Hexagonal Ru7Ni3 from first principles

The starting structure is that of Ru (P6_3/mmc), with 3/10 of the Ru replaced by Ni in one ordered arrangement.

Our DFT code relaxed the cell in r2SCAN, with our DFT code's soft PAW datasets, plane waves to 500 eV, Gaussian smearing of 0.1 eV. A copy was also relaxed with PBEsol (our DFT code), the machine-learned potential MACE-MPA-0 and BLYP (VASP).

Computing times, on virtual CPUs of a shared AMD EPYC server
Method | k-points | One run
r2SCAN (our DFT code) | 15×15×2 | 62 s on 6 CPUs
r2SCAN (VASP) | 15×15×2 | not given
PBEsol (our DFT code) | 15×15×2 | 2.7 min on 1 CPU
BLYP (VASP) | 15×15×2 | not given
r2SCAN (our DFT code, second run) | 15×15×2 | 40 s on 4 CPUs
TASK (VASP) | 15×15×2 | not given
HSE06 (our DFT code) | 14×14×2 | 74 s on 16 CPUs
MACE-MPA-0 | n/a | under 1 s on 1 CPU
PBEsol+DMFT (w2dynamics) | 16×16×2 | not given
One run is the wall time to compute the 10-atom cell from scratch, at fixed geometry with those k-points, plus any analysis of its bands, orbitals and charges, which differs between methods. DMFT's k-points and times are for primitive cells, which can have fewer atoms, and one run covers its bands and all the iterations of its loop.

r2SCAN tends to overstate a metal's moments. The density of states is a broadened average over interpolated bands, and can be 20% or more from the value at the Fermi level itself. Bulk Ru7Ni3 was computed with parallel spins. At its relaxed geometry under PBEsol, one antiparallel start ends within 15 meV per magnetic atom, so the true order is left open. That test may not hold for r2SCAN, which finds much larger moments.

Method | Formation energy (eV/atom) | Bulk modulus (GPa) | Density of states within 0.4 eV of E_F (states/eV per atom) | Shear modulus (GPa)
r2SCAN | 0.080 | n/a | 1.03 | n/a
PBEsol | 0.068 | 297 | 1.14 | 152
MACE-MPA-0 | 0.073 | 273 | n/a | 154
BLYP | 0.050 | n/a | 1.27 | n/a

SCAN+rVV10 in the program VASP has no result, as it failed a test of convergence.

At 0 K, PBEsol finds no imaginary vibration at the zone centre. In r2SCAN it is unstable against its elements.

The crystal is hexagonal, P-6m2 (No. 187), with a = 2.673 Å, c = 20.680 Å. Its sites are Ni 1e (2/3, 1/3, 0), 2g (0, 0, 0.0917); Ru 2i (2/3, 1/3, 0.1903), 2g (0, 0, 0.2921), 2i (2/3, 1/3, 0.3959), 1b (0, 0, 1/2).